Pb2SnSTeSe (Cmcm)

This crystal was built from Pb2SnSSe2 (I4/mmm; itself made from PbSe by substitution) by replacing 50% of the Se by Te in an ordered pattern.

Method
HSE06: hybrid DFT (VASP), gave the structure
r2SCAN: meta-GGA DFT (VASP), relaxed for itself
MACE-MPA-0: machine-learned potential, relaxed for itself

Computing times, on virtual CPUs of a shared Intel Xeon server
Method | k-points | One run
HSE06 (VASP) | 2×2×2 | 6 min on 12 CPUs
r2SCAN (VASP) | 4×4×4 | 3.6 min on 6 CPUs
LAK (VASP) | 4×4×4 | 9.7 min on 1 CPU
MACE-MPA-0 | n/a | under 1 s on 1 CPU
One run is the wall time to compute the 12-atom cell from scratch, at fixed geometry with those k-points, plus any analysis of its bands, orbitals and charges, which differs between methods. Semilocal runs correct the energies, forces and stresses of HSE06 (VASP) for a coarse k-mesh, and a single run's time leaves them out.

A machine-learned potential finds that this structure, once disturbed, distorts and gains at least 32 meV per atom. Spin-orbit coupling is left out of the properties listed below, though the crystal holds Pb and Te. The formation energy's elemental references include the S8 molecule. The HSE06 k-mesh is coarse, which can put its gap about 0.1 eV off.

Properties
Band gap (eV): HSE06 gives 0.71, r2SCAN gives 0.44
Formation energy (eV/atom): HSE06 gives −0.409, r2SCAN gives −0.466, MACE-MPA-0 gives −0.422
Volume per atom (Å³): HSE06 gives 30.10, r2SCAN gives 30.16, MACE-MPA-0 gives 30.53
Harmonic-mean electron mass (m_e): r2SCAN gives 0.186

In HSE06 the gap is direct in this ordered cell; the valence edge is mainly Te p and Pb s; the conduction edge is mainly Sn p and Pb p. PBEsol in the program VASP disagrees on the band gap, giving 0.00 eV.

Stability
At 0 K, MACE-MPA-0 finds it unstable, with imaginary vibration at the zone centre (down to 128i cm⁻¹).

Structure
The crystal is orthorhombic (Cmcm). Its primitive cell in POSCAR format:
Pb2SnSTeSe
1.0
4.4049 4.4049 0
4.4044 -4.4044 0
-2.2024 -2.2024 -9.309
S Te Se Sn Pb
2 2 2 2 4
Direct
0.4952 0 0.9903
0.0048 0.5 0.0097
0.6723 0.5 0.3447
0.8277 0 0.6553
0.1577 0 0.3153
0.3423 0.5 0.6847
0.0071 0 0.0142
0.4929 0.5 0.9858
0.657 0 0.314
0.1561 0.5 0.3121
0.843 0.5 0.686
0.3439 0 0.6879